Relaxed structures: PdGeS2Se

In PdGeS2Se, a fraction x of the Se atoms was replaced by Te. Every composition used one cell of 10 atoms with 2 of these sites, and the atoms and the lattice relaxed.

PdGeS2Se (C2/m), relaxed in vdW-DF-cx (SIESTA):
{"group": "C2/m", "cell": {"a": 14.002, "b": 3.534, "c": 9.209, "beta": 106.49}, "sites": [["Ge", "4i", 0.0866, 0.5, 0.8174], ["Pd", "4i", 0.1193, 0, 0.4838], ["S", "4i", 0.1331, 0, 0.9795], ["S", "4i", 0.1814, 0.5, 0.6536], ["Se", "4i", 0.0928, 0.5, 0.2888]]}

Pd2Ge2S4TeSe (Cm), relaxed in rev-vdW-DF2 (VASP):
{"group": "Cm", "cell": {"a": 14.501, "b": 3.565, "c": 9.492, "beta": 107.51}, "sites": [["Ge", "2a", 0.0812, 0.5, 0.8096], ["Ge", "2a", 0.4127, 0, 0.1821], ["Pd", "2a", 0.1249, 0, 0.4948], ["Pd", "2a", 0.3832, 0.5, 0.5141], ["S", "2a", 0.1204, 0, 0.9657], ["S", "2a", 0.1784, 0.5, 0.6661], ["S", "2a", 0.3284, 0, 0.3476], ["S", "2a", 0.3607, 0.5, 0.0296], ["Se", "2a", 0.4078, 0, 0.7001], ["Te", "2a", 0.1025, 0.5, 0.2903]]}

Pd2Ge2S4TeSe (Cm), relaxed in vdW-DF-cx (SIESTA):
{"group": "Cm", "cell": {"a": 14.107, "b": 3.572, "c": 9.373, "beta": 105.93}, "sites": [["Ge", "2a", 0.0831, 0.5, 0.8138], ["Ge", "2a", 0.4105, 0, 0.1768], ["Pd", "2a", 0.1239, 0, 0.4936], ["Pd", "2a", 0.3838, 0.5, 0.5164], ["S", "2a", 0.1242, 0, 0.9732], ["S", "2a", 0.1831, 0.5, 0.6626], ["S", "2a", 0.325, 0, 0.3514], ["S", "2a", 0.3567, 0.5, 0.0216], ["Se", "2a", 0.4058, 0, 0.7061], ["Te", "2a", 0.1038, 0.5, 0.2845]]}

PdGeS2Te (C2/m), relaxed in rev-vdW-DF2 (VASP):
{"group": "C2/m", "cell": {"a": 14.69, "b": 3.607, "c": 9.668, "beta": 109.49}, "sites": [["Ge", "4i", 0.0809, 0.5, 0.8177], ["Pd", "4i", 0.1245, 0, 0.5005], ["S", "4i", 0.1292, 0, 0.9708], ["S", "4i", 0.1708, 0.5, 0.6699], ["Te", "4i", 0.109, 0.5, 0.3016]]}

PdGeS2Te (C2/m), relaxed in vdW-DF-cx (SIESTA):
{"group": "C2/m", "cell": {"a": 14.349, "b": 3.623, "c": 9.617, "beta": 110.74}, "sites": [["Ge", "4i", 0.0742, 0.5, 0.8243], ["Pd", "4i", 0.1237, 0, 0.5022], ["S", "4i", 0.132, 0, 0.9811], ["S", "4i", 0.1648, 0.5, 0.6722], ["Te", "4i", 0.1222, 0.5, 0.3043]]}
